Crystal record: LiTaRuPb (F-43m)

LiTaRuPb was derived from LiTaRuSi (F-43m) by replacing Si by Pb.

Structure relaxed by r2SCAN in the program VASP. Also run on that structure: the hybrid HSE06 (VASP).

Computing times, on virtual CPUs of a shared Intel Xeon server
Method | k-points | One run
r2SCAN (VASP) | 9×9×9 | not given
MS2 (GPAW) | 9×9×9 | 64 s on 2 CPUs
HLE17 (VASP) | 9×9×9 | not given
Hartree-Fock (VASP) | 5×5×5 | not given
HSE06 (VASP) | 5×5×5 | not given
PBEsol+DMFT (w2dynamics) | 16×16×16 | not given
One run is the wall time to compute the 4-atom cell from scratch, at fixed geometry with those k-points, plus any analysis of its bands, orbitals and charges, which differs between methods. DMFT's k-points and times are for primitive cells, which can have fewer atoms, and one run covers its bands and all the iterations of its loop.

Spin-orbit coupling is left out of the gap, though the crystal holds Pb. A mobility here is the drift mobility that phonons alone allow, with no impurities, defects or alloy disorder; a Hall mobility can be 0.6 to 2 times that. It is from the Boltzmann equation at the r2SCAN geometry, with bands fitted to a separate HSE06 run and spin–orbit coupling added. The phonons and couplings are PBEsol's, as the program for them takes no meta-GGA. The phonons are adjusted to match the speeds of sound and zone-centre vibrations of r2SCAN (VASP), and PBEsol's permittivity is lowered by a rule tuned to measured ones. In tests with r2SCAN the mobility was 0.7 to 1.2 times the highest measured one for the purest crystals (Si, Ge, GaAs and InP). Across 33 crystals this ratio was typically 1.3, as it was with PBEsol, and between 0.8 and 5 in four cases out of five. A change of under about 10% can be numerical. For electrons, two kinds of valley lie so close in energy that HSE06's usual error could change the mobility greatly.

The crystal is cubic (F-43m). Its primitive cell in JSON:
{"lattice_angstrom": [[0.0, 3.1911, 3.1911], [3.1911, 0.0, 3.1911], [3.1911, 3.1911, 0.0]], "species": ["Li", "Pb", "Ru", "Ta"], "fractional": [[0.0, 0.0, 0.0], [0.25, 0.25, 0.25], [0.5, 0.5, 0.5], [0.75, 0.75, 0.75]]}

Property | Method and value
Band gap (eV) | r2SCAN gives 1.02, HSE06 gives 1.41
Formation energy (eV/atom) | r2SCAN gives −0.112
Volume per atom (Å³) | r2SCAN gives 16.25
Electron mobility at 300 K (mean over directions), in cm²/(V s) | r2SCAN gives 60

In r2SCAN the gap is indirect; the valence edge is mainly Ru d and Ta d; the conduction edge is mainly Ta d. Hartree-Fock typically makes a semiconductor's gap 5.9 eV too wide. Hartree-Fock in the program VASP disagrees on the band gap, giving 6.14 eV. Dynamical mean-field theory (PBEsol+DMFT in w2dynamics; U = 4.7 eV and J = 0.62 eV on Ru d) describes the paramagnet at 600 K. Such results depend on U and J, and a gap is typically 0.6 eV off. The paramagnet is an insulator, whose states are 41% Ru d just below the gap and 17% just above. It has a gap of about 0.8 eV and no large unscreened d moment.

At 0 K, r2SCAN finds no imaginary vibration at the zone centre.